Relaxed structures: Bi2O2Se

In Bi2O2Se, one Bi atom in 10 was replaced by Al, Cr or Pd. All runs used one cell of 25 atoms, in which the atoms and the lattice relaxed.

Bi2O2Se (I4/mmm), relaxed in BLYP (Quantum ESPRESSO):
{"group": "I4/mmm", "cell": {"a": 3.989, "c": 12.742}, "sites": [["Bi", "4e", 0, 0, 0.3506], ["O", "4d", 0, 0.5, 0.25], ["Se", "2a", 0, 0, 0]]}

Al substituting for Bi in Bi2O2Se (I4/mmm), 1 in 10, relaxed in r2SCAN (our DFT code):
{"group": "I4", "cell": {"a": 8.658, "c": 12.333}, "sites": [["Al", "2a", 0, 0, 0.4581], ["Bi", "2a", 0, 0, 0.842], ["Bi", "8c", 0.1038, 0.3119, 0.3431], ["Bi", "8c", 0.1145, 0.3032, 0.0506], ["O", "4b", 0, 0.5, 0.4551], ["O", "8c", 0.0927, 0.8101, 0.4527], ["O", "8c", 0.0994, 0.7985, 0.9562], ["Se", "2a", 0, 0, 0.2231], ["Se", "8c", 0.0992, 0.3014, 0.7142]]}

Al substituting for Bi in Bi2O2Se (I4/mmm), 1 in 10, relaxed in PBEsol (our DFT code):
{"group": "I4", "cell": {"a": 8.617, "c": 12.148}, "sites": [["Al", "2a", 0, 0, 0.4641], ["Bi", "2a", 0, 0, 0.8404], ["Bi", "8c", 0.1031, 0.3103, 0.3437], ["Bi", "8c", 0.1105, 0.3015, 0.0551], ["O", "4b", 0, 0.5, 0.4554], ["O", "8c", 0.0933, 0.8101, 0.4526], ["O", "8c", 0.099, 0.7992, 0.9556], ["Se", "2a", 0, 0, 0.2148], ["Se", "8c", 0.1001, 0.3021, 0.7104]]}

Al substituting for Bi in Bi2O2Se (I4/mmm), 1 in 10, relaxed in r2SCAN+rVV10 (our DFT code):
{"group": "I4", "cell": {"a": 8.62, "c": 12.181}, "sites": [["Al", "2a", 0, 0, 0.4687], ["Bi", "2a", 0, 0, 0.8378], ["Bi", "8c", 0.1031, 0.31, 0.345], ["Bi", "8c", 0.1108, 0.3002, 0.054], ["O", "4b", 0, 0.5, 0.4548], ["O", "8c", 0.0932, 0.8112, 0.4534], ["O", "8c", 0.1002, 0.7984, 0.9552], ["Se", "2a", 0, 0, 0.2096], ["Se", "8c", 0.0991, 0.2998, 0.711]]}

Al substituting for Bi in Bi2O2Se (I4/mmm), 1 in 10, relaxed in HSE06 (our DFT code):
{"group": "I4", "cell": {"a": 8.626, "c": 12.35}, "sites": [["Al", "2a", 0, 0, 0.454], ["Bi", "2a", 0, 0, 0.8437], ["Bi", "8c", 0.104, 0.3125, 0.3422], ["Bi", "8c", 0.1157, 0.3043, 0.049], ["O", "4b", 0, 0.5, 0.4551], ["O", "8c", 0.0927, 0.809, 0.4524], ["O", "8c", 0.0994, 0.7985, 0.9566], ["Se", "2a", 0, 0, 0.228], ["Se", "8c", 0.0993, 0.3021, 0.7158]]}

Cr substituting for Bi in Bi2O2Se (I4/mmm), 1 in 10, spin-polarized, relaxed in r2SCAN (our DFT code) (doubtful: the run may have ended in a false, metastable or unconverged electronic or spin state):
{"group": "I4", "cell": {"a": 8.649, "c": 12.29}, "sites": [["Bi", "2a", 0, 0, 0.8317], ["Bi", "8c", 0.1007, 0.3069, 0.3482], ["Bi", "8c", 0.1066, 0.296, 0.0529], ["Cr", "2a", 0, 0, 0.4966], ["O", "4b", 0, 0.5, 0.4531], ["O", "8c", 0.0968, 0.807, 0.454], ["O", "8c", 0.1001, 0.797, 0.953], ["Se", "2a", 0, 0, 0.1944], ["Se", "8c", 0.0981, 0.2978, 0.7098]]}

Cr substituting for Bi in Bi2O2Se (I4/mmm), 1 in 10, spin-polarized, relaxed in PBEsol (our DFT code):
{"group": "I4", "cell": {"a": 8.597, "c": 12.118}, "sites": [["Bi", "2a", 0, 0, 0.8358], ["Bi", "8c", 0.1003, 0.3048, 0.3463], ["Bi", "8c", 0.1042, 0.2977, 0.0564], ["Cr", "2a", 0, 0, 0.5008], ["O", "4b", 0, 0.5, 0.4526], ["O", "8c", 0.0944, 0.8097, 0.4549], ["O", "8c", 0.1005, 0.799, 0.952], ["Se", "2a", 0, 0, 0.1963], ["Se", "8c", 0.0997, 0.3007, 0.7059]]}

Cr substituting for Bi in Bi2O2Se (I4/mmm), 1 in 10, spin-polarized, relaxed in r2SCAN+rVV10 (our DFT code) (doubtful: the run may have ended in a false, metastable or unconverged electronic or spin state):
{"group": "I4", "cell": {"a": 8.615, "c": 12.157}, "sites": [["Bi", "2a", 0, 0, 0.8346], ["Bi", "8c", 0.1005, 0.3054, 0.3479], ["Bi", "8c", 0.1058, 0.2971, 0.055], ["Cr", "2a", 0, 0, 0.501], ["O", "4b", 0, 0.5, 0.4527], ["O", "8c", 0.0963, 0.8072, 0.4545], ["O", "8c", 0.1003, 0.7981, 0.9522], ["Se", "2a", 0, 0, 0.1959], ["Se", "8c", 0.0988, 0.2984, 0.7062]]}

Pd substituting for Bi in Bi2O2Se (I4/mmm), 1 in 10, relaxed in r2SCAN (our DFT code):
{"group": "I4", "cell": {"a": 8.678, "c": 12.864}, "sites": [["Bi", "2a", 0, 0, 0.8706], ["Bi", "8c", 0.0993, 0.2936, 0.3527], ["Bi", "8c", 0.1148, 0.3096, 0.047], ["O", "4b", 0, 0.5, 0.4494], ["O", "8c", 0.0987, 0.7932, 0.9543], ["O", "8c", 0.1078, 0.7847, 0.4343], ["Pd", "2a", 0, 0, 0.6543], ["Se", "2a", 0, 0, 0.2092], ["Se", "8c", 0.0919, 0.274, 0.6784]]}

Pd substituting for Bi in Bi2O2Se (I4/mmm), 1 in 10, relaxed in PBEsol (our DFT code):
{"group": "I4", "cell": {"a": 8.629, "c": 12.641}, "sites": [["Bi", "2a", 0, 0, 0.87], ["Bi", "8c", 0.1001, 0.2943, 0.3498], ["Bi", "8c", 0.1146, 0.3098, 0.0492], ["O", "4b", 0, 0.5, 0.448], ["O", "8c", 0.0992, 0.7915, 0.9553], ["O", "8c", 0.1064, 0.7864, 0.4343], ["Pd", "2a", 0, 0, 0.6541], ["Se", "2a", 0, 0, 0.2031], ["Se", "8c", 0.0929, 0.2737, 0.6806]]}

Pd substituting for Bi in Bi2O2Se (I4/mmm), 1 in 10, relaxed in BLYP (Quantum ESPRESSO):
{"group": "I4", "cell": {"a": 8.938, "c": 13.699}, "sites": [["Bi", "2a", 0, 0, 0.8742], ["Bi", "8c", 0.1, 0.2906, 0.3539], ["Bi", "8c", 0.1132, 0.312, 0.0388], ["O", "4b", 0, 0.5, 0.4503], ["O", "8c", 0.0974, 0.7933, 0.9536], ["O", "8c", 0.1086, 0.7815, 0.4314], ["Pd", "2a", 0, 0, 0.6652], ["Se", "2a", 0, 0, 0.2246], ["Se", "8c", 0.0828, 0.2745, 0.6811]]}

Pd substituting for Bi in Bi2O2Se (I4/mmm), 1 in 10, relaxed in r2SCAN+rVV10 (our DFT code):
{"group": "I4", "cell": {"a": 8.636, "c": 12.671}, "sites": [["Bi", "2a", 0, 0, 0.8691], ["Bi", "8c", 0.0992, 0.2938, 0.3515], ["Bi", "8c", 0.1143, 0.3091, 0.0488], ["O", "4b", 0, 0.5, 0.4486], ["O", "8c", 0.0989, 0.7927, 0.9544], ["O", "8c", 0.107, 0.7861, 0.4352], ["Pd", "2a", 0, 0, 0.6516], ["Se", "2a", 0, 0, 0.2049], ["Se", "8c", 0.093, 0.275, 0.6794]]}

Pd substituting for Bi in Bi2O2Se (I4/mmm), 1 in 10, relaxed in HSE06 (our DFT code):
{"group": "I4", "cell": {"a": 8.637, "c": 12.891}, "sites": [["Bi", "2a", 0, 0, 0.872], ["Bi", "8c", 0.099, 0.2938, 0.3531], ["Bi", "8c", 0.1153, 0.3102, 0.047], ["O", "4b", 0, 0.5, 0.4493], ["O", "8c", 0.0988, 0.7946, 0.9551], ["O", "8c", 0.1085, 0.7836, 0.4336], ["Pd", "2a", 0, 0, 0.6533], ["Se", "2a", 0, 0, 0.2101], ["Se", "8c", 0.0939, 0.2727, 0.6777]]}
